Relaxed structures: V6Cr5Al

In V6Cr5Al, one V atom in 12 (next to 1 Al, 7 Cr and 6 V) was replaced by Ti or Mn. All runs used one cell of 24 atoms, in which the atoms and the lattice relaxed.

V6Cr5Al (C2/m), relaxed in r2SCAN:
{"group": "C2/m", "cell": {"a": 7.144, "b": 12.442, "c": 4.104, "beta": 125.0}, "sites": [["Al", "2b", 0, 0.5, 0], ["Cr", "2c", 0, 0, 0.5], ["Cr", "4g", 0, 0.1688, 0], ["Cr", "4h", 0, 0.3398, 0.5], ["V", "4i", 0.2347, 0, 0.2349], ["V", "8j", 0.2443, 0.1706, 0.7445]]}

V6Cr5Al (C2/m), relaxed in PBEsol:
{"group": "C2/m", "cell": {"a": 7.107, "b": 12.332, "c": 4.084, "beta": 125.02}, "sites": [["Al", "2b", 0, 0.5, 0], ["Cr", "2c", 0, 0, 0.5], ["Cr", "4g", 0, 0.1689, 0], ["Cr", "4h", 0, 0.3395, 0.5], ["V", "4i", 0.2347, 0, 0.2349], ["V", "8j", 0.2441, 0.1707, 0.7441]]}

V6Cr5Al (C2/m), relaxed in r2SCAN+rVV10:
{"group": "C2/m", "cell": {"a": 7.13, "b": 12.408, "c": 4.096, "beta": 125.01}, "sites": [["Al", "2b", 0, 0.5, 0], ["Cr", "2c", 0, 0, 0.5], ["Cr", "4g", 0, 0.1688, 0], ["Cr", "4h", 0, 0.3398, 0.5], ["V", "4i", 0.2348, 0, 0.235], ["V", "8j", 0.2444, 0.1706, 0.7445]]}

V6Cr5Al (C2/m), relaxed in HSE06:
{"group": "C2/m", "cell": {"a": 7.089, "b": 12.458, "c": 4.053, "beta": 124.81}, "sites": [["Al", "2b", 0, 0.5, 0], ["Cr", "2c", 0, 0, 0.5], ["Cr", "4g", 0, 0.1686, 0], ["Cr", "4h", 0, 0.3405, 0.5], ["V", "4i", 0.2334, 0, 0.2336], ["V", "8j", 0.2441, 0.1709, 0.7443]]}

V6Cr5Al (C2/m), relaxed in HISS:
{"group": "C2/m", "cell": {"a": 7.048, "b": 12.66, "c": 3.956, "beta": 124.11}, "sites": [["Al", "2b", 0, 0.5, 0], ["Cr", "2c", 0, 0, 0.5], ["Cr", "4g", 0, 0.1674, 0], ["Cr", "4h", 0, 0.3411, 0.5], ["V", "4i", 0.232, 0, 0.2322], ["V", "8j", 0.2446, 0.1708, 0.7445]]}

Ti substituting for V (next to 1 Al, 7 Cr and 6 V) in V6Cr5Al (C2/m), 1 in 12, relaxed in r2SCAN:
24
Lattice="-2.0518 -2.9522 -6.2605 2.0511 2.919 -6.2446 4.1147 -5.8794 -0.0155" pbc="T T T"
Al 2.056 -2.991 -12.488
Cr 4.11 -5.905 -10.416
V 2.066 -4.482 -10.375
V 2.056 -1.469 -10.373
V 4.117 -4.395 -8.395
Cr 2.096 -2.942 -8.367
V -0.003 -1.499 -8.394
Cr 2.095 -5.91 -8.267
Cr 2.018 -0.037 -8.256
V 2.059 -7.454 -6.267
V 2.065 -4.332 -6.255
Cr 4.114 -2.966 -6.252
V 2.053 -1.585 -6.258
Al 0 -0.017 -6.25
Cr 0 -2.926 -6.238
V 2.051 1.545 -6.247
Cr 2.061 -5.897 -4.269
Cr 2.054 0.002 -4.281
Cr 2.06 -2.981 -4.179
V 4.114 -4.398 -4.134
V -0.008 -1.523 -4.133
Cr 4.076 -5.862 -2.126
V 2.061 -4.455 -2.145
Ti 2.053 -1.429 -2.143

Ti substituting for V (next to 1 Al, 7 Cr and 6 V) in V6Cr5Al (C2/m), 1 in 12, relaxed in PBEsol:
24
Lattice="-2.042 -2.9233 -6.1967 2.0417 2.9155 -6.1929 4.0935 -5.8457 -0.0036" pbc="T T T"
Al 2.046 -2.949 -12.366
Cr 4.09 -5.849 -10.306
V 2.055 -4.433 -10.273
V 2.046 -1.434 -10.275
V 4.095 -4.355 -8.309
Cr 2.08 -2.911 -8.286
V -0.002 -1.481 -8.315
Cr 2.082 -5.861 -8.183
Cr 2.011 -0.02 -8.183
V 2.049 -7.398 -6.195
V 2.053 -4.296 -6.188
Cr 0 -2.897 -6.175
Cr 4.093 -2.935 -6.189
V 2.043 -1.562 -6.197
Al 0.001 -0.004 -6.193
V 2.041 1.548 -6.193
Cr 2.049 -5.853 -4.214
Cr 2.044 0.012 -4.237
V 4.092 -4.358 -4.086
Cr 2.05 -2.952 -4.13
V -0.007 -1.503 -4.092
Cr 4.06 -5.828 -2.097
V 2.05 -4.43 -2.116
Ti 2.043 -1.421 -2.116

Ti substituting for V (next to 1 Al, 7 Cr and 6 V) in V6Cr5Al (C2/m), 1 in 12, relaxed in r2SCAN+rVV10:
24
Lattice="-2.049 -2.9452 -6.2421 2.0484 2.9137 -6.227 4.1064 -5.8652 -0.0147" pbc="T T T"
Al 2.052 -2.982 -12.452
Cr 4.102 -5.889 -10.385
V 2.061 -4.47 -10.345
V 2.052 -1.464 -10.344
V 4.109 -4.384 -8.37
V -0.003 -1.496 -8.37
Cr 2.091 -2.934 -8.343
Cr 2.089 -5.895 -8.243
Cr 2.015 -0.035 -8.233
V 2.055 -7.435 -6.248
V 2.06 -4.322 -6.237
Cr 4.106 -2.957 -6.234
Cr 0 -2.919 -6.22
V 2.05 -1.579 -6.24
Al 0 -0.016 -6.233
V 2.048 1.542 -6.229
Cr 2.056 -5.882 -4.255
Cr 2.05 0.003 -4.268
Cr 2.056 -2.973 -4.166
V 4.106 -4.387 -4.121
V -0.007 -1.518 -4.12
Cr 4.069 -5.849 -2.119
V 2.056 -4.443 -2.138
Ti 2.049 -1.426 -2.136

Ti substituting for V (next to 1 Al, 7 Cr and 6 V) in V6Cr5Al (C2/m), 1 in 12, relaxed in HSE06 (doubtful: the cells may differ in a second way, such as a distortion that only some of them made, so their differences needn't come from the stated change):
24
Lattice="-2.0088 -3.1687 -6.4472 2.0066 2.6971 -6.2247 4.0319 -5.8776 -0.2213" pbc="T T T"
Al 2.018 -3.425 -12.751
V 2.026 -4.893 -10.635
V 2.017 -1.876 -10.583
Cr -0.002 -0.4 -10.558
V 4.032 -4.633 -8.693
Cr 2.056 -6.187 -8.598
Cr 2.065 -3.22 -8.566
V 0.001 -1.757 -8.548
Cr 1.972 -0.313 -8.386
V 2.016 -7.703 -6.579
Al 4.027 -6.116 -6.556
V 2.023 -4.518 -6.531
Cr 0.005 -3.16 -6.437
Cr 4.025 -3.177 -6.432
V 2.012 -1.822 -6.346
V 2.009 1.344 -6.307
Cr 2.019 -6.059 -4.515
V 4.027 -4.582 -4.358
Cr 2.016 -3.127 -4.333
Cr 2.01 -0.146 -4.345
V -0.01 -1.717 -4.202
Cr 3.979 -5.918 -2.346
V 2.015 -4.492 -2.305
Ti 2.011 -1.469 -2.253

Ti substituting for V (next to 1 Al, 7 Cr and 6 V) in V6Cr5Al (C2/m), 1 in 12, relaxed in HISS (doubtful: the cells may differ in a second way, such as a distortion that only some of them made, so their differences needn't come from the stated change):
24
Lattice="-1.9864 -3.2529 -6.5466 1.9856 2.6279 -6.2524 3.9702 -5.8798 -0.294" pbc="T T T"
Al 1.988 -3.576 -12.914
V 1.998 -5.029 -10.792
V 1.987 -2.009 -10.726
Cr -0.001 -0.529 -10.666
Cr 2.025 -6.293 -8.756
V 3.971 -4.733 -8.841
Cr 2.037 -3.32 -8.685
V 0.001 -1.861 -8.636
Cr 1.944 -0.41 -8.473
V 1.981 -7.806 -6.721
Al 3.967 -6.195 -6.693
V 1.988 -4.579 -6.659
Cr 3.968 -3.252 -6.532
Cr 0.002 -3.245 -6.541
V 1.988 -1.916 -6.411
V 1.983 1.294 -6.357
Cr 1.985 -6.12 -4.625
V 3.968 -4.638 -4.47
Cr 1.986 -3.174 -4.408
Cr 1.985 -0.195 -4.393
V -0.014 -1.776 -4.259
Cr 3.915 -5.947 -2.437
V 1.982 -4.513 -2.367
Ti 1.983 -1.489 -2.3

Mn substituting for V (next to 1 Al, 7 Cr and 6 V) in V6Cr5Al (C2/m), 1 in 12, relaxed in r2SCAN:
24
Lattice="-2.0573 -2.9346 -6.1748 2.0576 2.8996 -6.1583 4.1114 -5.8318 -0.0167" pbc="T T T"
V 2.059 -4.436 -10.245
V 2.054 -1.46 -10.235
Cr 0.003 -0.037 -10.247
V 4.11 -4.363 -8.285
Cr 2.033 -2.951 -8.258
V 0.002 -1.518 -8.268
Cr 2.027 -5.843 -8.17
Cr 2.084 -0.01 -8.148
V 2.056 -7.389 -6.199
V 2.058 -4.303 -6.186
Cr 0.003 -2.959 -6.194
Cr 4.109 -2.927 -6.184
V 2.057 -1.556 -6.169
Al 0.002 -0.018 -6.165
V 2.054 1.531 -6.161
Cr 2.055 -5.84 -4.2
V 4.114 -4.361 -4.068
Cr 2.053 -2.91 -4.076
V -0.004 -1.505 -4.054
Cr 2.057 -0.036 -4.142
V 2.053 -4.398 -2.124
Mn 2.058 -1.44 -2.114
Cr 0.022 -0.018 -2.076
Al 2.055 -2.89 -0.04

Mn substituting for V (next to 1 Al, 7 Cr and 6 V) in V6Cr5Al (C2/m), 1 in 12, relaxed in PBEsol:
24
Lattice="-2.0459 -2.9172 -6.1285 2.0458 2.8847 -6.1132 4.0886 -5.7996 -0.0153" pbc="T T T"
V 2.045 -4.41 -10.164
V 2.042 -1.447 -10.158
Cr 0.002 -0.035 -10.17
V 4.087 -4.338 -8.223
Cr 2.027 -2.93 -8.196
V 0.002 -1.513 -8.207
Cr 2.019 -5.813 -8.112
Cr 2.069 -0.012 -8.092
V 2.044 -7.347 -6.149
V 2.045 -4.278 -6.141
Cr 0.002 -2.94 -6.145
Cr 4.086 -2.91 -6.137
V 2.046 -1.547 -6.123
Al 0.001 -0.018 -6.118
V 2.043 1.526 -6.117
Cr 2.043 -5.807 -4.163
Cr 2.045 -0.032 -4.112
V 4.092 -4.335 -4.037
Cr 2.042 -2.897 -4.049
V -0.001 -1.495 -4.02
V 2.042 -4.373 -2.108
Mn 2.046 -1.43 -2.098
Cr 0.018 -0.014 -2.062
Al 2.043 -2.875 -0.037

Mn substituting for V (next to 1 Al, 7 Cr and 6 V) in V6Cr5Al (C2/m), 1 in 12, relaxed in r2SCAN+rVV10:
24
Lattice="-2.0525 -2.9282 -6.1601 2.0528 2.893 -6.1435 4.102 -5.819 -0.0168" pbc="T T T"
V 2.054 -4.426 -10.22
V 2.05 -1.457 -10.211
Cr 0.003 -0.037 -10.222
V 4.101 -4.354 -8.265
Cr 2.023 -5.831 -8.151
Cr 2.029 -2.944 -8.238
V 0.002 -1.515 -8.248
Cr 2.079 -0.01 -8.128
V 2.051 -7.372 -6.183
V 2.053 -4.294 -6.171
Cr 0.003 -2.952 -6.179
Cr 4.1 -2.921 -6.169
V 2.052 -1.552 -6.154
Al 0.002 -0.018 -6.15
V 2.049 1.527 -6.146
Cr 2.05 -5.827 -4.191
V 4.105 -4.351 -4.059
Cr 2.049 -2.904 -4.066
Cr 2.052 -0.036 -4.134
V -0.003 -1.501 -4.045
V 2.048 -4.388 -2.118
Mn 2.053 -1.437 -2.108
Cr 0.022 -0.018 -2.072
Al 2.05 -2.884 -0.04

Mn substituting for V (next to 1 Al, 7 Cr and 6 V) in V6Cr5Al (C2/m), 1 in 12, relaxed in HSE06:
24
Lattice="-2.0443 -2.9356 -6.1553 2.0459 2.8693 -6.1245 4.0809 -5.7984 -0.032" pbc="T T T"
V 2.049 -4.443 -10.211
V 2.042 -1.476 -10.194
Cr 0.005 -0.066 -10.2
V 4.08 -4.35 -8.268
Cr 2.015 -2.958 -8.231
V 0.004 -1.529 -8.241
Cr 2.004 -5.826 -8.146
Cr 2.077 -0.025 -8.106
V 2.041 -7.368 -6.194
V 2.045 -4.291 -6.172
Cr 0.003 -2.959 -6.178
Cr 4.079 -2.924 -6.166
V 2.043 -1.568 -6.143
Al 0.004 -0.032 -6.14
V 2.038 1.515 -6.13
Cr 2.039 -5.817 -4.205
V 4.084 -4.346 -4.058
Cr 2.037 -2.899 -4.059
Cr 2.043 -0.054 -4.121
V -0.009 -1.512 -4.037
V 2.036 -4.38 -2.126
Mn 2.044 -1.437 -2.112
Cr 0.027 -0.027 -2.066
Al 2.039 -2.871 -0.049

Mn substituting for V (next to 1 Al, 7 Cr and 6 V) in V6Cr5Al (C2/m), 1 in 12, relaxed in HISS:
24
Lattice="-2.0376 -2.9825 -6.1718 2.0395 2.8142 -6.0928 4.0635 -5.787 -0.0803" pbc="T T T"
V 2.038 -4.529 -10.224
V 2.042 -1.56 -10.199
Cr 0.008 -0.154 -10.187
V 4.066 -4.389 -8.312
Cr 1.988 -5.877 -8.184
Cr 2.006 -3.016 -8.249
V 0.004 -1.59 -8.249
Cr 2.077 -0.085 -8.091
V 2.032 -7.414 -6.235
V 2.041 -4.337 -6.224
Cr 0.007 -3.01 -6.198
Cr 4.06 -2.968 -6.182
V 2.036 -1.624 -6.136
Al 0.006 -0.087 -6.139
V 2.025 1.465 -6.114
Cr 2.03 -5.84 -4.255
V 4.059 -4.372 -4.097
Cr 2.025 -2.929 -4.077
Cr 2.033 -0.099 -4.111
V -0.009 -1.55 -4.029
V 2.026 -4.382 -2.15
Mn 2.034 -1.445 -2.114
Cr 0.028 -0.042 -2.061
Al 2.029 -2.866 -0.07
